Relaxed structures: BaYZn4

In BaYZn4, a fraction x of the Zn atoms was replaced by Ag. Every composition used one cell of 12 atoms with 8 of these sites, and the atoms and the lattice relaxed.

BaYZn4 (C2/m), relaxed in r2SCAN (our DFT code) (doubtful: two programs disagree under PBEsol):
{"group": "C2/m", "cell": {"a": 9.46, "b": 8.194, "c": 4.075, "beta": 115.5}, "sites": [["Ba", "2a", 0, 0, 0], ["Y", "2d", 0, 0.5, 0.5], ["Zn", "8j", 0.2109, 0.3354, 0.2109]]}

BaYZn4 (C2/m), relaxed in PBEsol (our DFT code) (doubtful: two programs disagree under PBEsol):
{"group": "C2/m", "cell": {"a": 9.198, "b": 8.03, "c": 4.143, "beta": 116.67}, "sites": [["Ba", "2a", 0, 0, 0], ["Y", "2d", 0, 0.5, 0.5], ["Zn", "8j", 0.2138, 0.3353, 0.2139]]}

BaYZn4 (C2/m), relaxed in SG4 (VASP):
{"group": "C2/m", "cell": {"a": 9.212, "b": 8.117, "c": 4.11, "beta": 116.45}, "sites": [["Ba", "2a", 0, 0, 0], ["Y", "2d", 0, 0.5, 0.5], ["Zn", "8j", 0.2115, 0.3354, 0.2116]]}

BaYZn4 (started in C2/m), relaxed in HSE06 (our DFT code):
{"group": "Immm", "cell": {"a": 4.125, "b": 8.383, "c": 8.508}, "sites": [["Ba", "2a", 0, 0, 0], ["Y", "2c", 0, 0, 0.5], ["Zn", "8l", 0, 0.3353, 0.2066]]}

BaYZn3Ag (Cc), relaxed in PBEsol (our DFT code) (doubtful: two programs disagree under PBEsol):
{"group": "Cc", "cell": {"a": 9.129, "b": 8.165, "c": 8.428, "beta": 117.54}, "sites": [["Ag", "4a", 0.2762, 0.1637, 0.3866], ["Ba", "4a", 0.0032, 0.0059, 0.0011], ["Y", "4a", 0.4987, 0.0071, 0.7494], ["Zn", "4a", 0.2078, 0.3356, 0.6113], ["Zn", "4a", 0.22, 0.3418, 0.1028], ["Zn", "4a", 0.294, 0.1709, 0.8988]]}

Ba2Y2Zn3Ag5 (P1), relaxed in PBEsol (our DFT code) (doubtful: two programs disagree under PBEsol):
12
Lattice="-2.1868 3.8986 4.1685 2.1866 -3.8556 4.1232 8.7603 0.0069 -0.0003" pbc="T T T"
Zn 4.383 -1.362 2.795
Ag 8.755 -1.387 2.799
Zn 4.359 1.406 2.794
Zn 0.023 1.463 2.794
Y 2.192 0.002 4.378
Y 6.568 0.042 4.387
Ag 4.384 -1.946 5.494
Ag 0.079 1.979 5.46
Ag 4.307 1.985 5.455
Ag 8.751 -1.975 5.578
Ba 4.392 0.077 8.048
Ba 8.75 0.06 8.058

Ba2Y2Zn3Ag5 (P1), relaxed in SG4 (VASP) (doubtful: it relaxed to a cell whose proportions differ from the given one's by over 8%):
12
Lattice="-2.3023 3.7423 4.0215 2.3025 -3.7371 4.0125 9.208 -0.0019 0.0003" pbc="T T T"
Zn 4.604 -1.335 2.731
Ag 9.207 -1.345 2.735
Zn 4.586 1.341 2.709
Zn 0.018 1.389 2.713
Y 2.318 -0.009 4.301
Y 6.889 0.013 4.308
Ag 0.07 2.138 5.316
Ag 4.535 2.145 5.315
Ag 4.604 -2.152 5.361
Ag 9.208 -2.206 5.439
Ba -0.006 0.016 7.656
Ba 4.611 0.031 7.655

Ba2Y2Zn3Ag5 (P1), relaxed in HSE06 (our DFT code):
12
Lattice="-2.2103 4.0567 4.303 2.2088 -3.9906 4.2353 8.8458 0.0038 -0.0016" pbc="T T T"
Zn 4.426 -1.418 2.868
Ag 8.841 -1.448 2.877
Zn 0.019 1.55 2.881
Zn 4.405 1.477 2.873
Y 2.217 0.017 4.482
Y 6.625 0.045 4.49
Ag 0.076 2 5.622
Ag 4.348 2.008 5.618
Ag 4.426 -1.956 5.652
Ag 8.836 -1.967 5.731
Ba 4.437 0.099 8.322
Ba 8.831 0.08 8.341

BaYZnAg3 (Cc), unstable to distortion according to a learned potential, relaxed in PBEsol (our DFT code) (doubtful: two programs disagree under PBEsol):
{"group": "Cc", "cell": {"a": 8.967, "b": 8.326, "c": 8.878, "beta": 119.76}, "sites": [["Ag", "4a", 0.2192, 0.3457, 0.6105], ["Ag", "4a", 0.2793, 0.1657, 0.8981], ["Ag", "4a", 0.2892, 0.1699, 0.386], ["Ba", "4a", 0.0032, 0.0061, 0.5019], ["Y", "4a", 0.4999, 0.0071, 0.7498], ["Zn", "4a", 0.2091, 0.3357, 0.1037]]}

BaYAg4 (C2/m), relaxed in r2SCAN (our DFT code) (doubtful: two programs disagree under PBEsol):
{"group": "C2/m", "cell": {"a": 9.153, "b": 8.656, "c": 4.46, "beta": 119.13}, "sites": [["Ag", "8j", 0.2082, 0.3378, 0.2084], ["Ba", "2a", 0, 0, 0], ["Y", "2d", 0, 0.5, 0.5]]}

BaYAg4 (C2/m), relaxed in PBEsol (our DFT code) (doubtful: two programs disagree under PBEsol):
{"group": "C2/m", "cell": {"a": 8.928, "b": 8.532, "c": 4.465, "beta": 120.01}, "sites": [["Ag", "8j", 0.2081, 0.3371, 0.2082], ["Ba", "2a", 0, 0, 0], ["Y", "2d", 0, 0.5, 0.5]]}

BaYAg4 (C2/m), relaxed in SG4 (VASP):
{"group": "C2/m", "cell": {"a": 8.906, "b": 8.506, "c": 4.506, "beta": 120.39}, "sites": [["Ag", "8j", 0.2095, 0.3366, 0.2096], ["Ba", "2a", 0, 0, 0], ["Y", "2d", 0, 0.5, 0.5]]}

BaYAg4 (C2/m), relaxed in HSE06 (our DFT code):
{"group": "C2/m", "cell": {"a": 9.209, "b": 8.741, "c": 4.519, "beta": 119.38}, "sites": [["Ag", "8j", 0.2088, 0.338, 0.209], ["Ba", "2a", 0, 0, 0], ["Y", "2d", 0, 0.5, 0.5]]}
